Crystal record: Pd3As2 (Ibam)

The starting structure is a calculated one from the Alexandria database (agm005530986).

How was it computed?
Structure relaxed by r2SCAN in the program VASP. Relaxed separately: PBEsol (VASP) and the machine-learned potential PET-MAD-S 1.6.

Computing times, on virtual CPUs of a shared Intel Xeon server
Method | k-points | One run
r2SCAN (VASP) | 8×8×8 | 3.8 min on 6 CPUs
PBEsol (VASP) | 8×8×8 | 3.6 min on 2 CPUs
MGGAC (VASP) | 8×8×8 | 5.1 min on 4 CPUs
PET-MAD-S 1.6 | n/a | under 1 s on 1 CPU
One run is the wall time to compute the 10-atom cell from scratch, at fixed geometry with those k-points, plus any analysis of its bands, orbitals and charges, which differs between methods.

The density of states is a broadened average over interpolated bands, and can be 20% or more from the value at the Fermi level itself.

Where are the atoms?
Orthorhombic, Ibam (No. 72), with a = 6.319 Å, b = 10.271 Å, c = 5.153 Å
As 8j (0.257, 0.3518, 0)
Pd 4a (0, 0, 1/4), 8j (0.372, 0.1135, 0)

What does the calculation predict?
Formation energy (eV/atom): r2SCAN gives −0.364, PBEsol gives −0.377, PET-MAD-S 1.6 gives −0.374
Volume per atom (Å³): r2SCAN gives 16.72, PBEsol gives 16.26, PET-MAD-S 1.6 gives 16.61
Bulk modulus (GPa): PBEsol gives 149, PET-MAD-S 1.6 gives 136
Density of states at E_F (states/eV per atom): r2SCAN gives 0.37, PBEsol gives 0.38
Shear modulus (GPa): PBEsol gives 45, PET-MAD-S 1.6 gives 40
Debye temperature from elasticity (K): PBEsol gives 287, PET-MAD-S 1.6 gives 271
Highest phonon at Γ (cm⁻¹): PBEsol gives 327, PET-MAD-S 1.6 gives 319

It has no band gap in r2SCAN, and the states at the Fermi level are mainly Pd d and As p.

What is known of its stability?
At 0 K, PBEsol finds no imaginary vibration at the zone centre.